Relaxed structures: HfSnS4

In HfSnS4, one Hf atom in 4 was replaced by Al, Fe or Bi. All runs used one cell of 24 atoms, in which the atoms and the lattice relaxed.

HfSnS4 (P-3m1), relaxed in r2SCAN+rVV10 (VASP):
{"group": "P-3m1", "cell": {"a": 3.642, "c": 11.827}, "sites": [["Hf", "1a", 0, 0, 0], ["S", "2d", "1/3", "2/3", 0.1207], ["S", "2d", "1/3", "2/3", 0.6244], ["Sn", "1b", 0, 0, 0.5]]}

Al substituting for Hf in HfSnS4 (P-3m1), 1 in 4, relaxed in r2SCAN+rVV10 (VASP):
{"group": "P-3m1", "cell": {"a": 7.26, "c": 11.564}, "sites": [["Al", "1a", 0, 0, 0], ["Hf", "3e", 0, 0.5, 0], ["S", "2d", "1/3", "2/3", 0.1242], ["S", "2d", "1/3", "2/3", 0.6278], ["S", "6i", 0.1615, 0.323, 0.8812], ["S", "6i", 0.1666, 0.3333, 0.3725], ["Sn", "1b", 0, 0, 0.5], ["Sn", "3f", 0, 0.5, 0.5]]}

Al substituting for Hf in HfSnS4 (P-3m1), 1 in 4, relaxed in rev-vdW-DF2 (VASP):
{"group": "P-3m1", "cell": {"a": 7.279, "c": 11.448}, "sites": [["Al", "1a", 0, 0, 0], ["Hf", "3e", 0, 0.5, 0], ["S", "2d", "1/3", "2/3", 0.1263], ["S", "2d", "1/3", "2/3", 0.6312], ["S", "6i", 0.1618, 0.3235, 0.8791], ["S", "6i", 0.1666, 0.3332, 0.3692], ["Sn", "1b", 0, 0, 0.5], ["Sn", "3f", 0, 0.5, 0.5]]}

Fe substituting for Hf in HfSnS4 (P-3m1), 1 in 4, spin-polarized, relaxed in r2SCAN+rVV10 (VASP):
{"group": "P-3m1", "cell": {"a": 7.208, "c": 11.752}, "sites": [["Fe", "1a", 0, 0, 0], ["Hf", "3e", 0, 0.5, 0], ["S", "2d", "1/3", "2/3", 0.1222], ["S", "2d", "1/3", "2/3", 0.6275], ["S", "6i", 0.1566, 0.3132, 0.8836], ["S", "6i", 0.1669, 0.3338, 0.374], ["Sn", "1b", 0, 0, 0.5], ["Sn", "3f", 0, 0.5, 0.5]]}

Fe substituting for Hf in HfSnS4 (P-3m1), 1 in 4, spin-polarized, relaxed in rev-vdW-DF2 (VASP):
{"group": "P-3m1", "cell": {"a": 7.214, "c": 11.599}, "sites": [["Fe", "1a", 0, 0, 0], ["Hf", "3e", 0, 0.5, 0], ["S", "2d", "1/3", "2/3", 0.125], ["S", "2d", "1/3", "2/3", 0.6316], ["S", "6i", 0.1557, 0.3114, 0.8815], ["S", "6i", 0.1669, 0.3338, 0.3702], ["Sn", "1b", 0, 0, 0.5], ["Sn", "3f", 0, 0.5, 0.5]]}

Bi substituting for Hf in HfSnS4 (P-3m1), 1 in 4, relaxed in r2SCAN+rVV10 (VASP) (doubtful: two programs disagree under rev-vdW-DF2):
{"group": "P-3m1", "cell": {"a": 7.367, "c": 11.846}, "sites": [["Bi", "1a", 0, 0, 0], ["Hf", "3e", 0, 0.5, 0], ["S", "2d", "1/3", "2/3", 0.1201], ["S", "2d", "1/3", "2/3", 0.6231], ["S", "6i", 0.1667, 0.3335, 0.3769], ["S", "6i", 0.1757, 0.3513, 0.8758], ["Sn", "1b", 0, 0, 0.5], ["Sn", "3f", 0, 0.5, 0.5]]}

Bi substituting for Hf in HfSnS4 (P-3m1), 1 in 4, relaxed in rev-vdW-DF2 (VASP) (doubtful: two programs disagree under rev-vdW-DF2):
{"group": "P-3m1", "cell": {"a": 7.414, "c": 11.527}, "sites": [["Bi", "1a", 0, 0, 0], ["Hf", "3e", 0, 0.5, 0], ["S", "2d", "1/3", "2/3", 0.124], ["S", "2d", "1/3", "2/3", 0.6279], ["S", "6i", 0.1667, 0.3334, 0.3719], ["S", "6i", 0.1776, 0.3551, 0.8721], ["Sn", "1b", 0, 0, 0.5], ["Sn", "3f", 0, 0.5, 0.5]]}
